Relaxed structures: Ge3N4

In Ge3N4, one Ge atom in 12 was replaced by Al, V or Sb. All runs used one cell of 28 atoms, in which the atoms and the lattice relaxed.

Al substituting for Ge in Ge3N4 (P63/m), 1 in 12, relaxed in PBE (GPAW):
28
Lattice="0 0 6.2319 8.1699 -0.0168 0 -4.0995 7.0961 0" pbc="T T T"
Al 5.561 1.197 1.015
Ge 2.353 1.67 1.015
N -1.128 2.354 1.015
N 4.078 2.355 1.015
Ge 4.316 4.197 1.015
N 2.601 4.941 1.015
N -1.519 6.899 1.015
N 5.572 0.185 2.572
N 1.456 2.142 2.576
Ge -0.272 2.872 2.559
N -0.002 4.73 2.583
N 5.203 4.73 2.569
Ge 1.731 5.457 2.582
Ge -1.475 5.88 2.571
Ge 5.574 1.157 4.131
Ge 2.345 1.657 4.131
N 4.092 2.34 4.131
N -1.139 2.366 4.131
Ge 4.342 4.198 4.131
N 2.609 4.891 4.131
N -1.522 6.895 4.131
N 5.572 0.185 5.69
N 1.456 2.142 5.685
Ge -0.272 2.872 5.702
N -0.002 4.73 5.678
N 5.203 4.73 5.692
Ge 1.731 5.457 5.679
Ge -1.475 5.88 5.69

V substituting for Ge in Ge3N4 (P63/m), 1 in 12, spin-polarized, relaxed in PBE (GPAW):
28
Lattice="0 0 6.2691 8.1883 -0.0208 0 -4.1122 7.0675 0" pbc="T T T"
V 5.545 1.183 1.021
Ge 2.342 1.656 1.021
N -1.098 2.302 1.021
N 4.077 2.338 1.021
Ge 4.33 4.19 1.021
N 2.61 4.935 1.021
N -1.501 6.866 1.021
N 5.588 0.191 2.589
N 1.46 2.126 2.595
Ge -0.261 2.862 2.588
N -0.012 4.706 2.589
N 5.205 4.716 2.586
Ge 1.715 5.396 2.594
Ge -1.479 5.85 2.586
Ge 5.551 1.204 4.155
Ge 2.361 1.65 4.155
N -1.13 2.336 4.155
N 4.083 2.347 4.155
Ge 4.345 4.187 4.155
N 2.617 4.904 4.155
N -1.496 6.862 4.155
N 5.588 0.191 5.721
N 1.46 2.126 5.715
Ge -0.261 2.862 5.722
N -0.012 4.706 5.721
N 5.205 4.716 5.725
Ge 1.715 5.396 5.717
Ge -1.479 5.85 5.724

Sb substituting for Ge in Ge3N4 (P63/m), 1 in 12, relaxed in PBE (GPAW):
28
Lattice="0 0 6.3432 8.1774 -0.0427 0 -4.1256 7.1952 0" pbc="T T T"
Sb 5.471 1.13 1.033
Ge 2.255 1.682 1.033
N -1.135 2.477 1.033
N 3.941 2.482 1.033
Ge 4.295 4.312 1.033
N 2.576 5.04 1.033
N -1.452 7.014 1.033
N 1.389 2.108 2.638
Ge -0.285 2.965 2.632
N -0.026 4.808 2.625
N 5.172 4.811 2.617
Ge -1.491 5.97 2.624
Ge 1.726 5.422 2.661
N 5.767 0.091 2.75
Ge 5.594 1.197 4.204
Ge 2.337 1.663 4.204
N 4.101 2.324 4.204
N -1.196 2.504 4.204
Ge 4.365 4.186 4.204
N 2.583 4.783 4.204
N -1.512 6.991 4.204
N 5.767 0.091 5.659
Ge 1.726 5.422 5.748
N 1.389 2.108 5.771
Ge -0.285 2.965 5.777
N -0.026 4.808 5.784
N 5.172 4.811 5.791
Ge -1.491 5.97 5.785
